Relaxed structures from a DFT study of interstitial Ru in GeAsSe (Pnna)

They can include metastable forms and reference structures, such as a clean host or a free molecule. Learned potentials proposed many of the starting structures, and made any amorphous part.

A periodic cell (As16Ge16RuSe16, charge +3, net moment 1 μB), relaxed in r2SCAN+rVV10:
49
Lattice="10.1717 0 0 0 10.1885 0 0 0 11.9088" pbc="T T T"
Se 7.195 1.622 1.147
Se 5.526 8.588 1.142
Se 0.481 8.554 1.231
Se 2.008 1.812 1.296
As 4.522 4.143 1.33
As 8.082 5.99 1.334
As 9.849 4.283 1.641
As 2.844 5.913 1.634
Ge 1.269 0.006 2.724
Ge 6.328 0.037 2.664
Ge 8.624 2.466 2.833
Ge 9.13 7.66 2.847
Ge 4.043 7.789 2.796
Ge 6.338 5.073 2.851
Ge 3.547 2.586 2.968
Ge 1.242 5.122 3.344
As 4.707 0.917 4.33
As 9.737 0.872 4.315
As 7.983 9.31 4.259
As 2.952 9.353 4.319
Se 7.248 3.561 4.434
Se 5.268 6.533 4.384
Se 2.238 3.527 4.72
Se 0.26 6.764 4.659
Se 8.026 6.454 7.2
Se 4.702 3.501 7.333
As 5.525 9.267 7.33
As 7.266 0.876 7.366
As 0.506 9.269 7.465
As 2.154 0.911 7.559
Se 0.247 3.777 7.806
Se 2.435 5.995 7.752
Ge 6.532 7.498 8.697
Ge 6.199 2.507 8.845
Ge 8.937 10.183 8.935
Ge 8.904 5.182 8.983
Ge 3.869 10.084 8.96
Ge 1.362 7.675 9.11
Ge 3.785 4.622 9.255
Ge 1.429 2.336 9.476
As 7.202 4.152 10.4
As 5.522 5.973 10.351
Se 7.939 8.552 10.362
Se 4.772 1.48 10.543
Se 3.061 8.494 10.527
Se 9.698 1.476 10.608
As 9.914 6.696 10.7
Ru 2.985 3.221 11.081
As 1.484 4.886 11.587

A periodic cell (As32Ge32RuSe32, charge +2), relaxed in r2SCAN+rVV10:
97
Lattice="10.1717 10.1885 0 10.1717 -10.1885 0 10.1717 0 -11.9088" pbc="T T T"
Se 20.72 -1.685 -10.704
Se 15.671 -1.575 -10.68
Se 27.618 1.541 -10.661
Se 22.442 1.717 -10.653
Se 25.864 -1.666 -10.604
Se 12.371 1.605 -10.577
Se 17.389 1.604 -10.639
As 24.865 4.171 -10.56
As 18.262 -4.242 -10.509
Se 10.595 -1.578 -10.512
As 19.984 -6.016 -10.397
As 23.31 -4.246 -10.381
As 14.889 4.204 -10.364
As 23.164 5.944 -10.254
As 18.209 6.03 -10.346
As 19.984 4.302 -10.212
Ge 21.632 -0.091 -9.248
Ge 16.531 0.003 -9.129
Ge 26.723 -0.023 -9.139
Ge 18.824 -7.648 -8.985
Ge 16.518 -5.118 -9.004
Ge 19.316 -2.598 -8.992
Ge 14.184 -2.385 -9.042
Ge 11.439 0.081 -9.044
Ge 18.834 2.461 -8.98
Ge 23.922 2.536 -8.961
Ge 24.416 -2.594 -8.946
Ge 13.778 2.571 -8.915
Ge 19.31 7.678 -8.875
Ge 21.635 -5.117 -8.775
Ge 16.536 5.092 -8.75
Ge 21.592 5.108 -8.536
As 18.237 -0.899 -7.573
As 23.292 -0.881 -7.594
As 20.004 0.816 -7.597
As 25.04 0.864 -7.56
Se 15.412 -3.678 -7.476
As 8.026 -0.83 -7.475
As 13.139 -0.817 -7.478
As 9.746 0.948 -7.471
As 14.899 0.906 -7.502
Se 17.314 -6.668 -7.419
Se 20.716 -3.518 -7.301
Se 17.557 3.53 -7.288
Se 12.37 3.519 -7.249
Se 22.587 3.464 -7.209
Se 15.623 6.66 -7.239
Se 10.508 -3.454 -7.141
Se 13.076 -3.568 -4.658
Se 14.92 -6.731 -4.629
Se 18.223 -3.673 -4.625
Se 7.966 -3.58 -4.647
Se 19.997 3.445 -4.634
Se 14.897 3.526 -4.581
As 15.688 -0.94 -4.519
As 17.431 0.842 -4.505
As 20.83 -0.958 -4.384
As 5.484 -0.909 -4.37
As 7.243 0.832 -4.36
As 22.528 0.827 -4.38
As 10.548 -0.905 -4.349
As 12.251 0.861 -4.32
Se 12.832 6.244 -4.186
Se 10.199 3.576 -4.142
Ge 8.918 -5.132 -3.153
Ge 13.983 -5.145 -3.151
Ge 16.735 -2.639 -3.098
Ge 16.389 2.53 -3.067
Ge 11.241 -7.687 -2.964
Ge 6.55 -2.636 -2.983
Ge 11.68 -2.594 -2.985
Ge 14.002 -0.113 -2.927
Ge 19.109 0.001 -2.905
Ge 6.151 2.52 -2.949
Ge 8.918 5.113 -2.918
Ge 3.842 -0.026 -2.753
Ge 11.621 7.67 -2.751
Ge 8.887 -0.056 -2.734
Ge 13.941 4.701 -2.707
Ge 11.498 2.366 -2.476
As 10.579 -4.247 -1.555
As 15.634 -4.209 -1.558
As 12.318 -6.003 -1.54
As 17.454 4.148 -1.533
As 7.173 4.193 -1.465
As 15.71 5.9 -1.475
Se 13.155 -1.661 -1.358
Se 18.075 -1.543 -1.419
Se 14.934 1.506 -1.386
Se 9.809 -8.663 -1.327
Se 7.963 -1.695 -1.316
Se 4.722 1.593 -1.283
Se 2.922 -1.538 -1.181
As 9.99 6.628 -1.204
Se 9.783 1.405 -1.119
Ru 13.118 3.26 -0.891
As 11.643 4.896 -0.362

A periodic cell (As32Ge32RuSe32), relaxed in r2SCAN+rVV10:
97
Lattice="10.1717 10.1885 0 10.1717 -10.1885 0 10.1717 0 -11.9088" pbc="T T T"
Se 20.733 -1.628 -10.661
Se 27.635 1.548 -10.687
Se 22.53 1.602 -10.695
Se 15.654 -1.604 -10.619
Se 25.806 -1.623 -10.629
Se 12.397 1.566 -10.607
Se 17.458 1.571 -10.569
Se 20.765 8.58 -10.591
As 18.264 -4.237 -10.483
As 24.934 4.232 -10.525
As 19.994 -6.004 -10.42
As 23.306 -4.236 -10.395
As 14.887 4.214 -10.369
As 18.187 5.968 -10.361
As 13.057 -4.171 -10.339
As 19.89 4.164 -10.328
Ge 21.608 -0.016 -9.183
Ge 26.721 -0.013 -9.165
Ge 11.474 0.006 -9.095
Ge 16.547 -0.025 -9.107
Ge 18.853 -7.66 -9.017
Ge 19.323 -2.584 -8.988
Ge 24.386 -2.559 -8.957
Ge 23.942 2.541 -9.025
Ge 16.539 -5.093 -8.935
Ge 14.24 -2.483 -8.919
Ge 13.792 2.547 -8.941
Ge 19.309 7.639 -8.948
Ge 21.64 -5.119 -8.789
Ge 18.811 2.51 -8.844
Ge 16.524 5.096 -8.735
Ge 21.57 5.08 -8.749
As 23.294 -0.852 -7.569
As 25.052 0.891 -7.579
As 8.045 -0.856 -7.54
As 18.223 -0.942 -7.528
As 13.158 -0.829 -7.474
As 19.964 0.805 -7.505
As 9.777 0.904 -7.535
As 14.908 0.903 -7.501
Se 17.384 -6.689 -7.41
Se 15.644 -3.587 -7.332
Se 10.519 -3.523 -7.254
Se 20.734 -3.519 -7.309
Se 12.376 3.502 -7.281
Se 22.583 3.509 -7.32
Se 15.608 6.705 -7.261
Se 17.389 3.504 -7.215
Se 15.011 3.573 -4.753
Se 14.946 -6.707 -4.674
Se 13.103 -3.56 -4.716
Se 8.032 -3.512 -4.703
Se 20.026 3.497 -4.688
Se 18.3 -3.568 -4.601
As 15.746 -0.937 -4.586
As 17.482 0.848 -4.566
As 5.543 -0.853 -4.448
As 10.584 -0.895 -4.439
As 20.824 -0.921 -4.403
As 12.306 0.85 -4.449
As 7.297 0.889 -4.418
As 22.534 0.858 -4.422
Se 12.917 6.359 -4.443
Se 10.166 3.576 -4.346
Ge 8.939 -5.09 -3.202
Ge 14.034 -5.109 -3.195
Ge 16.415 2.555 -3.163
Ge 11.715 -2.567 -3.05
Ge 16.792 -2.559 -3.065
Ge 11.264 -7.643 -3.014
Ge 6.606 -2.569 -3.042
Ge 14.048 -0.095 -3.018
Ge 6.198 2.558 -2.996
Ge 13.969 4.794 -2.965
Ge 9.01 5.11 -2.996
Ge 19.101 0.015 -2.889
Ge 11.708 7.65 -2.88
Ge 3.884 0.013 -2.832
Ge 8.954 -0.007 -2.805
Ge 11.567 2.454 -2.698
As 12.362 -5.973 -1.588
As 10.619 -4.22 -1.611
As 15.691 -4.194 -1.596
As 17.456 4.187 -1.61
As 15.717 5.94 -1.6
Se 14.991 1.505 -1.483
As 7.244 4.219 -1.522
Se 9.829 -8.597 -1.373
Se 7.997 -1.612 -1.362
Se 13.184 -1.622 -1.428
Se 17.959 -1.373 -1.363
Se 3.032 -1.575 -1.306
Se 9.882 1.497 -1.256
Se 4.777 1.607 -1.337
Ru 13.23 3.352 -1.251
As 10.227 6.478 -1.344
As 11.737 4.81 -0.372

A periodic cell (As32Ge32RuSe32, charge -2), relaxed in r2SCAN+rVV10:
97
Lattice="10.1717 10.1885 0 10.1717 -10.1885 0 10.1717 0 -11.9088" pbc="T T T"
Se 17.516 1.49 -10.702
Se 15.611 -1.645 -10.647
Se 12.377 1.58 -10.62
Se 20.726 8.57 -10.56
Se 22.548 1.446 -10.527
Se 27.628 1.59 -10.545
As 13.097 -4.253 -10.353
As 18.24 -4.273 -10.353
Se 25.774 -1.537 -10.447
As 19.935 4.217 -10.373
As 14.581 4.519 -10.38
As 18.184 5.958 -10.355
As 14.837 -6.005 -10.346
As 20.033 -5.964 -10.26
Ru 23.025 -3.871 -10.251
Se 21.143 -2.08 -10.317
Ge 16.54 -0.031 -9.188
Ge 11.472 0.021 -9.118
Ge 14.202 -2.556 -8.954
Ge 21.751 -0.144 -8.955
Ge 26.742 0.027 -9.019
Ge 18.844 2.498 -9.001
Ge 13.752 2.658 -8.963
Ge 18.883 -7.618 -8.921
Ge 23.936 2.513 -8.897
Ge 19.277 7.633 -8.909
Ge 16.537 -5.119 -8.772
Ge 19.315 -2.723 -8.779
Ge 24.32 -2.596 -8.81
Ge 16.414 5.095 -8.821
Ge 21.59 5.074 -8.751
Ge 21.725 -5 -8.594
As 18.197 -0.912 -7.565
As 19.947 0.819 -7.557
As 14.903 0.917 -7.597
As 8.079 -0.856 -7.455
As 13.169 -0.84 -7.536
As 9.821 0.902 -7.505
As 25.092 0.948 -7.407
Se 17.372 3.437 -7.387
Se 17.416 -6.699 -7.26
Se 15.61 -3.517 -7.29
As 23.416 -0.838 -7.31
Se 22.486 3.475 -7.269
Se 10.522 -3.533 -7.247
Se 12.259 3.343 -7.227
Se 15.743 6.703 -7.213
Se 20.388 -3.78 -6.991
Se 9.804 3.522 -4.752
Se 14.881 3.47 -4.653
Se 13.054 6.652 -4.675
Se 14.76 -6.635 -4.574
Se 7.948 -3.553 -4.644
As 10.489 -0.823 -4.581
Se 19.957 3.415 -4.622
Se 18.02 -3.518 -4.547
As 7.098 0.841 -4.499
As 12.307 0.89 -4.529
Se 13.177 -3.361 -4.414
As 5.402 -0.947 -4.418
As 20.659 -0.896 -4.381
As 22.381 0.844 -4.393
As 17.33 0.785 -4.323
As 15.59 -0.979 -4.242
Ge 8.873 -5.166 -3.183
Ge 8.874 5.034 -3.193
Ge 13.974 5.082 -3.174
Ge 11.205 2.558 -3.098
Ge 6.557 -2.57 -2.985
Ge 11.456 -2.46 -3.049
Ge 6.053 2.5 -3.019
Ge 16.266 2.522 -2.961
Ge 11.624 7.61 -3.015
Ge 11.338 -7.553 -2.86
Ge 13.999 -5.048 -2.942
Ge 8.829 0.035 -2.937
Ge 16.74 -2.584 -2.761
Ge 3.733 -0.018 -2.834
Ge 13.866 0.059 -2.798
Ge 19.069 0.018 -2.717
As 10.389 -4.076 -1.565
As 7.366 3.979 -1.591
As 12.281 4.188 -1.598
As 10.536 5.934 -1.598
As 15.64 5.946 -1.554
As 17.384 4.186 -1.541
As 15.826 -4.408 -1.397
Se 7.967 -1.514 -1.37
Se 9.799 1.585 -1.432
Se 9.783 -8.546 -1.272
Se 2.856 -1.631 -1.34
Se 12.38 -1.065 -1.281
Se 4.673 1.556 -1.324
Se 14.787 1.635 -1.3
As 12.298 -5.554 -1.233
Se 18.183 -1.566 -1.188
As 13.683 -3.176 -0.432

A periodic cell (As32Ge32RuSe32, charge -4), relaxed in r2SCAN+rVV10:
97
Lattice="10.1717 10.1885 0 10.1717 -10.1885 0 10.1717 0 -11.9088" pbc="T T T"
Se 11.867 1.99 -11.011
Se 27.594 1.628 -10.662
Se 20.773 8.422 -10.683
Se 20.741 -1.578 -10.619
Se 25.948 -1.638 -10.604
Se 15.527 -1.499 -10.639
Se 22.639 1.552 -10.607
As 19.894 -5.85 -10.535
As 23.358 -4.24 -10.493
Se 17.481 1.507 -10.522
As 14.865 4.129 -10.494
As 18.227 5.895 -10.369
As 14.943 -5.951 -10.282
As 18.142 -4.118 -10.332
As 19.987 4.167 -10.346
As 13.217 -4.19 -10.232
Ge 11.735 0.028 -9.517
Ge 13.651 2.257 -9.329
Ge 19.068 -7.697 -9.073
Ge 21.679 -0.015 -9.12
Ge 26.877 -0.009 -9.141
Ge 24.452 -2.601 -9.015
Ge 19.365 7.595 -8.973
Ge 21.662 -5.153 -8.936
Ge 19.344 -2.54 -8.923
Ge 16.451 0.011 -8.948
Ge 18.885 2.506 -8.923
Ge 24.042 2.508 -8.931
Ru 14.048 -0.117 -8.766
Ge 16.494 4.967 -8.835
Ge 16.633 -5.106 -8.674
Ge 14.24 -2.505 -8.739
Ge 21.667 5.044 -8.748
As 10.214 0.741 -7.666
As 23.388 -0.913 -7.563
As 8.279 -0.82 -7.56
As 18.268 -0.883 -7.474
As 25.156 0.817 -7.537
As 20.019 0.855 -7.501
Se 12.405 3.397 -7.514
Se 20.83 -3.559 -7.367
Se 17.658 -6.744 -7.332
Se 22.585 3.422 -7.279
Se 17.441 3.454 -7.277
Se 15.624 6.587 -7.326
Se 10.461 -3.655 -7.246
Se 15.737 -3.519 -7.178
As 12.581 -0.943 -6.838
As 14.128 0.875 -6.528
As 15.488 -0.621 -4.896
Se 13.222 -3.479 -4.678
Se 20.059 3.613 -4.674
Se 14.904 -6.733 -4.599
Se 7.989 -3.46 -4.612
Se 18.037 -3.512 -4.592
As 17.377 0.954 -4.585
Se 14.781 3.593 -4.647
Se 12.997 6.707 -4.568
Se 9.821 3.524 -4.509
As 5.471 -0.861 -4.373
As 20.692 -0.878 -4.418
As 7.25 0.854 -4.361
As 22.442 0.867 -4.39
As 10.553 -0.825 -4.344
As 12.136 1.066 -4.323
Ge 14.022 -5.102 -3.098
Ge 8.945 -5.04 -3.135
Ge 16.317 2.608 -3.109
Ge 8.807 5.14 -3.116
Ge 13.91 5.121 -3.069
Ge 11.177 -7.635 -2.967
Ge 11.771 -2.532 -3.034
Ge 16.496 -2.461 -2.965
Ge 13.988 0.086 -3.029
Ge 6.553 -2.535 -2.948
Ge 18.913 -0.031 -2.908
Ge 6.152 2.527 -2.936
Ge 11.576 7.689 -2.921
Ge 3.784 0.013 -2.776
Ge 8.898 0.009 -2.709
Ge 11.129 2.608 -2.728
As 10.648 -4.173 -1.558
As 17.392 4.239 -1.597
As 12.322 -6.001 -1.519
As 15.684 -4.311 -1.453
As 7.239 4.167 -1.483
As 15.648 5.982 -1.521
As 10.444 6.067 -1.488
Se 18.202 -1.638 -1.358
Se 13.212 -1.514 -1.436
Se 14.972 1.564 -1.447
Se 19.779 1.619 -1.443
As 12.233 4.35 -1.402
Se 2.863 -1.561 -1.28
Se 7.938 -1.587 -1.259
Se 4.702 1.59 -1.282
Se 9.653 1.619 -1.135

A periodic cell (As32Ge32RuSe32, charge -3, net moment 1 μB), relaxed in r2SCAN+rVV10:
97
Lattice="10.1717 10.1885 0 10.1717 -10.1885 0 10.1717 0 -11.9088" pbc="T T T"
Se 11.902 1.928 -10.924
Se 15.512 -1.493 -10.658
Se 20.772 8.441 -10.667
Se 25.901 -1.669 -10.596
Se 20.756 -1.636 -10.585
Se 22.621 1.522 -10.578
Se 27.632 1.55 -10.622
As 19.96 -5.966 -10.459
Se 17.47 1.51 -10.494
As 23.354 -4.288 -10.442
As 14.889 4.107 -10.449
As 14.937 -6.013 -10.289
As 13.215 -4.249 -10.261
As 18.193 -4.205 -10.321
As 19.996 4.148 -10.307
As 18.245 5.883 -10.335
Ge 11.723 -0.002 -9.44
Ge 13.69 2.244 -9.267
Ge 21.673 -0.052 -9.093
Ge 26.822 -0.068 -9.112
Ge 18.983 -7.708 -9.015
Ge 24.434 -2.631 -8.977
Ge 16.472 -0.027 -8.951
Ge 19.385 7.586 -8.952
Ge 19.354 -2.601 -8.899
Ge 18.887 2.486 -8.883
Ge 24.022 2.477 -8.902
Ge 21.696 -5.202 -8.85
Ge 14.265 -2.552 -8.812
Ge 16.516 4.964 -8.791
Ge 16.624 -5.15 -8.694
Ru 14.063 -0.15 -8.7
Ge 21.682 5.033 -8.723
As 10.058 0.801 -7.697
As 8.226 -0.854 -7.543
As 18.262 -0.934 -7.459
As 23.365 -0.948 -7.521
As 20.008 0.813 -7.478
As 25.126 0.784 -7.505
Se 12.456 3.355 -7.437
Se 17.604 -6.777 -7.287
Se 20.812 -3.613 -7.31
Se 15.639 6.59 -7.296
Se 10.543 -3.603 -7.234
Se 15.756 -3.535 -7.223
Se 22.592 3.422 -7.243
Se 17.462 3.453 -7.235
As 12.814 -0.854 -6.733
As 14.384 0.94 -6.489
As 15.576 -0.637 -4.828
Se 14.896 -6.737 -4.559
Se 7.975 -3.47 -4.59
Se 13.166 -3.533 -4.615
Se 14.809 3.586 -4.603
Se 20.042 3.597 -4.649
Se 18.035 -3.517 -4.545
As 17.431 0.949 -4.497
Se 9.81 3.513 -4.494
Se 13.017 6.694 -4.54
As 20.695 -0.887 -4.373
As 22.442 0.86 -4.361
As 5.462 -0.872 -4.336
As 10.529 -0.83 -4.31
As 7.232 0.849 -4.322
As 12.14 1.04 -4.314
Ge 8.923 -5.054 -3.119
Ge 8.809 5.124 -3.084
Ge 14.034 -5.11 -3.05
Ge 11.735 -2.531 -2.988
Ge 14 0.067 -3.009
Ge 16.322 2.595 -3.049
Ge 13.919 5.112 -3.032
Ge 11.18 -7.633 -2.948
Ge 6.553 -2.543 -2.913
Ge 16.518 -2.464 -2.901
Ge 6.141 2.517 -2.891
Ge 11.587 7.668 -2.899
Ge 18.951 -0.044 -2.828
Ge 3.776 0.011 -2.744
Ge 8.882 0.005 -2.673
Ge 11.13 2.592 -2.728
As 12.301 -5.978 -1.501
As 5.475 -4.211 -1.481
As 10.611 -4.176 -1.534
As 17.395 4.233 -1.55
As 10.458 6.043 -1.465
As 15.687 -4.313 -1.405
Se 13.193 -1.517 -1.413
Se 14.954 1.547 -1.41
Se 19.816 1.624 -1.388
As 7.239 4.156 -1.447
As 12.237 4.316 -1.386
Se 18.219 -1.655 -1.289
Se 2.861 -1.573 -1.256
Se 7.94 -1.6 -1.225
Se 4.688 1.587 -1.241
Se 9.668 1.611 -1.118

A periodic cell (As32Ge32RuSe32, charge -1, net moment 1 μB), relaxed in r2SCAN+rVV10:
97
Lattice="10.1717 10.1885 0 10.1717 -10.1885 0 10.1717 0 -11.9088" pbc="T T T"
Se 22.551 1.647 -10.678
Se 20.711 -1.606 -10.639
Se 25.79 -1.606 -10.61
Se 27.631 1.559 -10.635
Se 20.753 8.59 -10.562
Se 15.626 -1.628 -10.477
Se 12.407 1.546 -10.548
Se 17.455 1.582 -10.491
As 19.977 -5.995 -10.369
As 14.819 -5.89 -10.398
As 23.308 -4.252 -10.364
As 18.235 -4.24 -10.383
As 13.106 -4.106 -10.315
As 14.89 4.2 -10.327
As 19.92 4.163 -10.32
As 18.197 5.954 -10.34
Ge 21.605 0.02 -9.179
Ge 26.712 -0.009 -9.129
Ge 18.863 -7.664 -8.961
Ge 11.508 -0.033 -9.036
Ge 16.548 -0.02 -9.028
Ge 23.953 2.582 -8.979
Ge 19.324 -2.563 -8.944
Ge 24.373 -2.551 -8.942
Ge 13.793 2.544 -8.887
Ge 19.299 7.641 -8.93
Ge 16.545 -5.069 -8.771
Ge 21.635 -5.113 -8.755
Ge 18.831 2.544 -8.786
Ge 21.608 5.113 -8.764
Ge 14.258 -2.557 -8.731
Ge 16.533 5.097 -8.705
As 23.277 -0.84 -7.561
As 8.034 -0.866 -7.506
As 18.247 -0.925 -7.465
As 19.987 0.822 -7.466
As 9.783 0.877 -7.502
As 25.038 0.895 -7.55
As 13.17 -0.824 -7.367
As 14.908 0.918 -7.431
Se 17.427 -6.714 -7.318
Se 20.749 -3.501 -7.275
Se 22.544 3.511 -7.298
Se 10.513 -3.519 -7.246
Se 15.802 -3.507 -7.152
Se 12.365 3.509 -7.242
Se 17.378 3.519 -7.161
Se 15.589 6.707 -7.247
Se 7.982 -3.577 -4.665
Se 13.053 -3.628 -4.688
Se 19.987 3.442 -4.657
Se 14.968 3.511 -4.722
Se 14.897 -6.783 -4.635
Se 18.25 -3.601 -4.588
As 15.69 -0.976 -4.562
As 17.441 0.796 -4.541
As 10.506 -0.998 -4.413
As 20.788 -0.973 -4.377
As 5.461 -0.935 -4.41
As 7.227 0.793 -4.4
As 12.203 0.766 -4.442
As 22.496 0.808 -4.394
Se 10.046 3.494 -4.363
Se 12.884 6.291 -4.399
Ge 8.883 -5.159 -3.164
Ge 13.984 -5.176 -3.168
Ge 16.741 -2.602 -3.051
Ge 16.366 2.49 -3.137
Ge 11.224 -7.7 -2.987
Ge 6.519 -2.664 -3.013
Ge 11.657 -2.648 -3.022
Ge 13.977 -0.134 -3.004
Ge 6.158 2.479 -2.965
Ge 8.957 5.061 -2.996
Ge 19.061 -0.036 -2.865
Ge 13.885 4.68 -2.914
Ge 11.651 7.577 -2.852
Ge 8.871 -0.111 -2.778
Ge 3.824 -0.049 -2.785
Ge 11.431 2.363 -2.705
As 12.312 -6.028 -1.553
As 10.562 -4.283 -1.566
As 15.651 -4.254 -1.588
As 17.39 4.128 -1.582
As 15.633 5.859 -1.568
Se 14.921 1.463 -1.47
As 7.203 4.16 -1.512
Se 13.132 -1.681 -1.42
Se 9.791 -8.647 -1.344
Se 7.908 -1.706 -1.334
Se 2.976 -1.642 -1.269
Se 17.903 -1.414 -1.343
Se 4.746 1.535 -1.294
Ru 13.074 3.198 -1.275
As 10.173 6.391 -1.333
Se 9.758 1.42 -1.247
As 11.695 4.776 -0.404

A periodic cell (As32Ge32RuSe32, charge +1, net moment 1 μB), relaxed in r2SCAN+rVV10:
97
Lattice="10.1717 10.1885 0 10.1717 -10.1885 0 10.1717 0 -11.9088" pbc="T T T"
Se 15.676 -1.577 -10.664
Se 20.733 -1.643 -10.68
Se 27.638 1.546 -10.683
Se 22.506 1.65 -10.687
Se 25.831 -1.637 -10.623
Se 12.391 1.592 -10.603
Se 17.434 1.592 -10.587
As 24.904 4.198 -10.566
Se 20.769 8.604 -10.56
As 18.276 -4.233 -10.502
As 19.999 -6.005 -10.414
As 23.313 -4.235 -10.391
As 14.897 4.219 -10.367
As 13.024 -4.216 -10.308
As 19.919 4.213 -10.274
As 18.198 5.995 -10.342
Ge 21.616 -0.035 -9.211
Ge 26.727 -0.013 -9.162
Ge 16.547 -0.011 -9.114
Ge 11.459 0.052 -9.081
Ge 18.844 -7.648 -9.009
Ge 16.531 -5.104 -8.991
Ge 19.328 -2.584 -8.991
Ge 24.398 -2.564 -8.955
Ge 14.211 -2.418 -9.009
Ge 23.94 2.541 -9.006
Ge 18.81 2.495 -8.876
Ge 13.792 2.564 -8.938
Ge 19.315 7.664 -8.917
Ge 21.643 -5.111 -8.785
Ge 16.526 5.102 -8.73
Ge 21.566 5.086 -8.658
As 23.294 -0.854 -7.583
As 25.053 0.886 -7.577
As 18.23 -0.927 -7.543
As 8.039 -0.837 -7.515
As 13.145 -0.825 -7.488
As 19.979 0.809 -7.533
As 9.766 0.932 -7.512
As 14.9 0.904 -7.508
Se 17.349 -6.672 -7.429
Se 15.508 -3.636 -7.432
Se 20.735 -3.512 -7.307
Se 12.377 3.512 -7.274
Se 22.596 3.494 -7.278
Se 10.525 -3.483 -7.209
Se 17.434 3.516 -7.226
Se 15.604 6.695 -7.248
Se 14.943 -6.708 -4.653
Se 13.095 -3.558 -4.687
Se 8.012 -3.535 -4.674
Se 20.027 3.479 -4.67
Se 14.966 3.556 -4.673
Se 18.3 -3.593 -4.587
As 15.732 -0.943 -4.561
As 17.471 0.843 -4.543
As 5.518 -0.871 -4.408
As 10.574 -0.9 -4.396
As 20.834 -0.933 -4.382
As 22.539 0.849 -4.401
As 7.277 0.869 -4.397
As 12.29 0.852 -4.386
Se 10.212 3.58 -4.252
Se 12.903 6.304 -4.32
Ge 8.942 -5.107 -3.183
Ge 14.02 -5.117 -3.173
Ge 16.784 -2.579 -3.063
Ge 16.419 2.544 -3.128
Ge 11.264 -7.656 -2.993
Ge 6.592 -2.59 -3.013
Ge 11.701 -2.582 -3.015
Ge 14.038 -0.111 -2.981
Ge 6.186 2.547 -2.977
Ge 8.992 5.107 -2.954
Ge 19.108 0.016 -2.883
Ge 3.871 0.008 -2.79
Ge 8.932 -0.015 -2.778
Ge 13.983 4.755 -2.833
Ge 11.694 7.662 -2.822
Ge 11.554 2.412 -2.587
As 12.349 -5.979 -1.565
As 10.604 -4.23 -1.577
As 15.68 -4.199 -1.58
As 17.469 4.169 -1.58
As 5.563 -4.259 -1.537
Se 14.974 1.508 -1.451
As 7.226 4.209 -1.495
Se 9.827 -8.61 -1.352
Se 13.176 -1.639 -1.396
Se 17.991 -1.41 -1.367
Se 7.99 -1.632 -1.341
Se 4.765 1.611 -1.309
As 10.151 6.55 -1.274
Se 2.995 -1.549 -1.243
Se 9.847 1.462 -1.191
Ru 13.2 3.315 -1.069
As 11.707 4.887 -0.39

A periodic cell (As32Ge32RuSe32, charge +3, net moment 1 μB), relaxed in r2SCAN+rVV10:
97
Lattice="10.1717 10.1885 0 10.1717 -10.1885 0 10.1717 0 -11.9088" pbc="T T T"
Se 20.719 -1.668 -10.707
Se 15.674 -1.564 -10.676
Se 27.619 1.558 -10.656
Se 25.871 -1.657 -10.604
Se 12.381 1.611 -10.579
Se 17.402 1.616 -10.63
Se 22.4 1.759 -10.592
As 18.268 -4.239 -10.513
Se 10.628 -1.574 -10.501
As 24.866 4.154 -10.52
As 19.991 -6.013 -10.406
As 23.321 -4.24 -10.385
As 14.906 4.215 -10.364
As 18.226 6.027 -10.334
As 13.006 -4.255 -10.205
As 20.007 4.308 -10.167
Ge 21.635 -0.099 -9.229
Ge 16.539 0.013 -9.126
Ge 26.726 -0.012 -9.14
Ge 18.833 -7.64 -8.986
Ge 16.537 -5.111 -8.996
Ge 19.313 -2.588 -9
Ge 14.196 -2.372 -9.029
Ge 11.454 0.095 -9.036
Ge 18.839 2.461 -8.957
Ge 24.428 -2.591 -8.948
Ge 23.913 2.544 -8.905
Ge 13.794 2.576 -8.925
Ge 19.327 7.687 -8.875
Ge 21.641 -5.112 -8.788
Ge 16.546 5.098 -8.74
Ge 21.603 5.117 -8.48
As 18.233 -0.902 -7.566
As 23.3 -0.892 -7.584
As 20.004 0.808 -7.58
Se 15.419 -3.678 -7.471
As 8.035 -0.821 -7.484
As 13.151 -0.802 -7.468
As 14.91 0.92 -7.501
As 25.044 0.854 -7.545
As 9.752 0.957 -7.473
Se 17.328 -6.661 -7.413
Se 20.724 -3.51 -7.316
Se 12.374 3.52 -7.264
Se 17.563 3.54 -7.272
Se 15.635 6.674 -7.237
Se 10.508 -3.43 -7.119
Se 22.592 3.477 -7.148
Se 7.988 -3.575 -4.652
Se 14.911 -6.737 -4.629
Se 18.226 -3.668 -4.631
Se 13.09 -3.555 -4.644
Se 19.989 3.438 -4.621
As 15.682 -0.927 -4.5
As 17.428 0.857 -4.486
Se 14.867 3.508 -4.516
As 20.837 -0.953 -4.397
As 5.489 -0.913 -4.411
As 7.233 0.826 -4.409
As 22.53 0.84 -4.381
As 10.585 -0.887 -4.346
As 12.275 0.89 -4.284
Se 10.451 3.834 -4.054
Se 12.611 6.025 -4.09
Ge 8.923 -5.128 -3.146
Ge 13.982 -5.148 -3.148
Ge 16.728 -2.643 -3.103
Ge 11.244 -7.679 -2.952
Ge 6.575 -2.613 -3.005
Ge 11.693 -2.588 -2.967
Ge 6.149 2.501 -2.97
Ge 16.393 2.525 -3.016
Ge 14.019 -0.106 -2.879
Ge 19.122 0.014 -2.908
Ge 8.911 5.201 -2.863
Ge 3.86 -0.022 -2.788
Ge 8.883 -0.047 -2.785
Ge 11.543 7.689 -2.708
Ge 13.97 4.64 -2.591
Ge 11.59 2.348 -2.385
As 15.651 -4.229 -1.565
As 12.323 -5.997 -1.526
As 5.553 -4.239 -1.47
As 10.582 -4.244 -1.547
As 7.187 4.16 -1.476
As 17.455 4.176 -1.514
Se 18.107 -1.564 -1.425
Se 9.826 -8.674 -1.314
Se 7.966 -1.65 -1.326
Se 13.151 -1.654 -1.326
Se 3.013 -1.633 -1.259
Se 14.97 1.483 -1.318
Se 4.746 1.563 -1.286
Se 9.667 1.556 -1.232
As 9.925 6.701 -1.125
Ru 13.157 3.231 -0.777
As 11.662 4.893 -0.274
